Computed properties of ZrTaV2N4 (P3m1)

This crystal was built from TiTaW2N4 (P3m1; itself made from WN by substitution) by replacing W by Mo, then replacing Ti by Zr, then replacing Mo by V.

VASP relaxed the cell in PBE, with PBE PAW potentials (N, V_sv, Zr_sv, Ta_pv), a 520 eV cutoff, Gaussian smearing of 0.1 eV. A copy was also relaxed with the machine-learned potential PET-OMat-S.

Computing times, on virtual CPUs of a shared server
Method | k-points | One run
PBE (VASP) | 12×12×4 | 2 min on 2 CPUs
r2SCAN (VASP) | 12×12×4 | 4.8 min on 2 CPUs
PET-OMat-S | n/a | under 1 s on 1 CPU
One run is the wall time to compute the 8-atom cell from scratch, at fixed geometry with those k-points, plus any analysis of its bands, orbitals and charges, which differs between methods.

The cell's proportions changed by 27% as it relaxed. The density of states is a broadened average over interpolated bands, and can be 20% or more from the value at the Fermi level itself.

{"space_group": "P3m1 (No. 156)", "abc_angstrom": [3.588, 3.588, 8.568], "angles": [90, 90, 120], "sites": [["N", "1b", 0.3333, 0.6667, 0.962], ["N", "1c", 0.6667, 0.3333, 0.2077], ["N", "1b", 0.3333, 0.6667, 0.4727], ["N", "1c", 0.6667, 0.3333, 0.7308], ["Zr", "1c", 0.6667, 0.3333, 0.4789], ["Ta", "1b", 0.3333, 0.6667, 0.2025], ["V", "1b", 0.3333, 0.6667, 0.7354], ["V", "1c", 0.6667, 0.3333, 0.96]]}

Method | Formation energy (eV/atom) | Volume per atom (Å³) | Bulk modulus (GPa) | Density of states at E_F (states/eV per atom)
PBE | −1.092 | 11.94 | n/a | 0.52
PET-OMat-S | −1.139 | 11.99 | 222 | n/a

It has no band gap in PBE, and the states at the Fermi level are mainly V d.

At 0 K, PET-OMat-S finds no imaginary vibration in a supercell of 32 atoms.